Crystal record: KYPb2O6 (I-42m)

KYPb2O6 was built from CsLaSn2O6 (I-42m; itself made from BaPbO3 by substitution) by replacing La by Y, then replacing Cs by K, then replacing Sn by Pb.

How was it computed?
PBEsol: plane-wave DFT (GPAW), gave the structure
mBJ: DFT with a model potential (VASP), at the PBEsol geometry
MACE-MPA-0+D3(BJ): machine-learned potential, relaxed for itself

Computing times, on virtual CPUs of a shared server
Method | k-points | One run
PBEsol (GPAW) | 7×7×7 | 4.2 min on 4 CPUs
mBJ (VASP) | 7×7×7 | not given
MACE-MPA-0+D3(BJ) | n/a | under 1 s on 1 CPU
One run is the wall time to compute the 10-atom cell from scratch, at fixed geometry with those k-points, plus any analysis of its bands, orbitals and charges, which differs between methods.

A machine-learned potential finds that this structure, once disturbed, distorts and gains at least 72 meV per atom. Spin-orbit coupling is left out of the properties listed below, though the crystal holds Pb.

Where are the atoms?
The crystal is tetragonal (I-42m). Its primitive cell in fractional coordinates:
a, b, c = 5.913, 5.913, 5.913 Å; α, β, γ = 121.9°, 121.9°, 86.74°
O 0.4619 0.4619 0.3401
O 0.8782 0.5381 0
O 0.5381 0.8782 0
O 0.1218 0.1218 0.6599
O 0.5 0 0.5
O 0 0.5 0.5
Pb 0.75 0.25 0.5
Pb 0.25 0.75 0.5
K 0 0 0
Y 0.5 0.5 0

Y has 4 O at 2.26 Å.

What does the calculation predict?
Property | PBEsol | mBJ | MACE-MPA-0+D3(BJ)
Band gap (eV) | 0.00 | 0.56 | n/a
Formation energy (eV/atom) | −1.628 | n/a | −1.789
Volume per atom (Å³) | 14.17 | n/a | 14.63

It has no band gap in PBEsol.

What is known of its stability?
At 0 K, MACE-MPA-0+D3(BJ) finds it unstable, with imaginary vibration at the zone centre (down to 198i cm⁻¹).